Relaxed structures: RbCsPtI6

In RbCsPtI6, one Rb atom in 4 was replaced by Ca, Sr or Ba. All runs used one cell of 36 atoms, in which the atoms and the lattice relaxed.

RbCsPtI6 (F-43m), relaxed in rev-vdW-DF2 (CP2K):
{"group": "F-43m", "cell": {"a": 11.407}, "sites": [["Cs", "4c", 0.25, 0.25, 0.25], ["I", "24f", 0, 0, 0.24], ["Pt", "4a", 0, 0, 0], ["Rb", "4d", 0.25, 0.25, 0.75]]}

Ca substituting for Rb in RbCsPtI6 (F-43m), 1 in 4, relaxed in PBEsol (VASP) (doubtful: the cells may differ in a second way, such as a distortion that only some of them made, so their differences needn't come from the stated change):
36
Lattice="-6.6008 -9.2613 0.0007 -6.3876 4.4805 -7.7837 6.398 -4.4866 -7.7958" pbc="T T T"
Pt -6.567 -9.197 -15.462
I -5.088 -7 -14.941
I -1.67 0.991 -13.587
I 1.502 -1.106 -13.534
I -1.815 -8.9 -11.7
Ca -5.742 -7.759 -11.694
I -7.655 -4.849 -11.687
Pt -6.424 -2.453 -11.689
Cs -1.695 -2.443 -11.69
I -1.55 -5.713 -9.777
I 1.506 -1.098 -9.844
I -1.668 0.992 -9.802
I -4.828 -3.376 -9.747
I -1.631 -12.497 -9.614
I -11.31 -5.639 -9.573
I -5.094 -6.993 -8.43
Pt -6.573 -9.193 -7.919
Cs -1.706 -9.098 -7.833
Rb 1.496 -4.661 -7.821
Cs -8.092 -4.606 -7.762
Rb -4.886 -0.163 -7.771
I -1.463 -2.154 -7.709
I -4.923 -10.118 -6.006
I -8.036 -8.015 -5.99
I 1.565 -7.869 -5.837
I -1.696 -5.923 -5.768
I -4.944 -3.553 -5.772
I -7.93 -1.221 -5.826
Rb -4.984 -6.873 -3.908
I 1.355 -4.647 -3.907
Pt -6.473 -2.375 -3.899
Cs -1.603 -2.256 -3.903
I -4.843 -0.247 -3.89
I -1.703 -5.915 -2.053
I -4.956 -3.557 -2.018
I -1.472 -2.147 -0.1

Sr substituting for Rb in RbCsPtI6 (F-43m), 1 in 4, relaxed in PBEsol (VASP) (doubtful: the cells may differ in a second way, such as a distortion that only some of them made, so their differences needn't come from the stated change):
{"group": "Cmm2", "cell": {"a": 15.619, "b": 15.627, "c": 11.316}, "sites": [["Cs", "2a", 0, 0, 0.7521], ["Cs", "2b", 0, 0.5, 0.7439], ["Cs", "4c", 0.25, 0.25, 0.2549], ["I", "4d", 0.222, 0.5, 0.2406], ["I", "4d", 0.2456, 0, 0.7685], ["I", "4e", 0, 0.244, 0.7357], ["I", "4e", 0, 0.275, 0.264], ["I", "8f", 0.1196, 0.1302, 0.489], ["I", "8f", 0.1223, 0.3786, 0.9954], ["I", "8f", 0.123, 0.3728, 0.5104], ["I", "8f", 0.1322, 0.1206, 0.0144], ["Pt", "4d", 0.2449, 0.5, 0.0049], ["Pt", "4e", 0, 0.2537, 0.4995], ["Rb", "2a", 0, 0, 0.2507], ["Rb", "4c", 0.25, 0.25, 0.7429], ["Sr", "2b", 0, 0.5, 0.1843]]}

Sr substituting for Rb in RbCsPtI6 (F-43m), 1 in 4, relaxed in rev-vdW-DF2 (CP2K) (doubtful: the cells may differ in a second way, such as a distortion that only some of them made, so their differences needn't come from the stated change):
{"group": "Cmm2", "cell": {"a": 15.933, "b": 15.948, "c": 11.492}, "sites": [["Cs", "2a", 0, 0, 0.7531], ["Cs", "2b", 0, 0.5, 0.742], ["Cs", "4c", 0.25, 0.25, 0.2555], ["I", "4d", 0.2176, 0.5, 0.2425], ["I", "4d", 0.2419, 0, 0.7667], ["I", "4e", 0, 0.2401, 0.7382], ["I", "4e", 0, 0.2778, 0.2628], ["I", "8f", 0.1198, 0.1285, 0.4855], ["I", "8f", 0.1231, 0.3776, 0.9903], ["I", "8f", 0.1244, 0.3711, 0.5156], ["I", "8f", 0.1311, 0.1208, 0.0189], ["Pt", "4d", 0.2455, 0.5, 0.0049], ["Pt", "4e", 0, 0.2527, 0.5002], ["Rb", "2a", 0, 0, 0.2512], ["Rb", "4c", 0.25, 0.25, 0.7434], ["Sr", "2b", 0, 0.5, 0.1741]]}

Ba substituting for Rb in RbCsPtI6 (F-43m), 1 in 4, relaxed in PBEsol (VASP):
{"group": "P-43m", "cell": {"a": 11.123}, "sites": [["Ba", "1b", 0.5, 0.5, 0.5], ["Cs", "1a", 0, 0, 0], ["Cs", "3c", 0, 0.5, 0.5], ["I", "12i", 0.0121, 0.2528, 0.7472], ["I", "12i", 0.258, 0.258, 0.5053], ["Pt", "4e", 0.2534, 0.2534, 0.7466], ["Rb", "3d", 0, 0, 0.5]]}

Ba substituting for Rb in RbCsPtI6 (F-43m), 1 in 4, relaxed in rev-vdW-DF2 (CP2K):
{"group": "P-43m", "cell": {"a": 11.338}, "sites": [["Ba", "1b", 0.5, 0.5, 0.5], ["Cs", "1a", 0, 0, 0], ["Cs", "3c", 0, 0.5, 0.5], ["I", "12i", 0.0101, 0.2522, 0.7478], ["I", "12i", 0.2561, 0.2561, 0.5051], ["Pt", "4e", 0.2524, 0.2524, 0.7476], ["Rb", "3d", 0, 0, 0.5]]}
